Relaxed structures: BiCuSeO

In BiCuSeO, one O atom in 8 was replaced by H or P. All runs used one cell of 32 atoms, in which the atoms and the lattice relaxed.

BiCuSeO (P4/nmm), relaxed in LDA (VASP):
{"group": "P4/nmm", "origin": 2, "cell": {"a": 3.866, "c": 8.816}, "sites": [["Bi", "2c", 0.25, 0.25, 0.1428], ["Cu", "2b", 0.25, 0.75, 0.5], ["O", "2a", 0.25, 0.75, 0], ["Se", "2c", 0.25, 0.25, 0.6727]]}

H substituting for O in BiCuSeO (P4/nmm), 1 in 8, relaxed in LDA (VASP):
{"group": "I-4m2", "cell": {"a": 7.746, "c": 17.622}, "sites": [["Bi", "8i", 0, 0.2502, 0.5709], ["Bi", "8i", 0, 0.2559, 0.0732], ["Cu", "2c", 0, 0.5, 0.25], ["Cu", "2d", 0, 0.5, 0.75], ["Cu", "4e", 0, 0, 0.2508], ["Cu", "8h", 0.2497, 0.2503, 0.25], ["H", "2a", 0, 0, 0], ["O", "2b", 0, 0, 0.5], ["O", "4f", 0, 0.5, 0.0002], ["O", "8g", 0.2485, 0.2485, 0], ["Se", "8i", 0, 0.249, 0.8358], ["Se", "8i", 0, 0.2515, 0.3369]]}

P substituting for O in BiCuSeO (P4/nmm), 1 in 8, relaxed in LDA (VASP):
32
Lattice="-0.0003 7.8961 -0.0015 -7.8967 0.0003 -0.0017 3.9501 3.9462 8.8617" pbc="T T T"
P -5.945 1.981 0.009
O -1.991 5.929 0.009
O -1.986 1.975 0.075
O -3.886 4.07 0.064
O -0.081 7.771 0.076
Bi -1.967 3.99 1.234
Bi -2.003 7.864 1.235
Bi -5.809 4.13 1.379
Bi -6.044 7.722 1.369
Se -0.053 1.916 2.924
Se -3.925 2.048 2.921
Se -0.074 5.869 3.054
Se -3.888 5.981 3.059
Cu -5.937 1.981 4.263
Cu -1.988 1.98 4.441
Cu -0.002 3.837 4.435
Cu 1.967 5.923 4.441
Cu -0.134 7.886 4.443
Cu -3.981 8.023 4.427
Cu -3.843 3.967 4.454
Cu -1.976 5.92 4.615
Se 2.015 3.885 5.828
Se 1.901 7.968 5.821
Se -1.922 3.912 5.964
Se -2.056 7.936 5.953
Bi 0.162 5.813 7.511
Bi -4.143 6.05 7.498
Bi -3.997 9.893 7.645
Bi 0.026 9.857 7.644
O 3.807 7.971 8.804
O -1.983 9.868 8.804
O 0.105 11.775 8.815
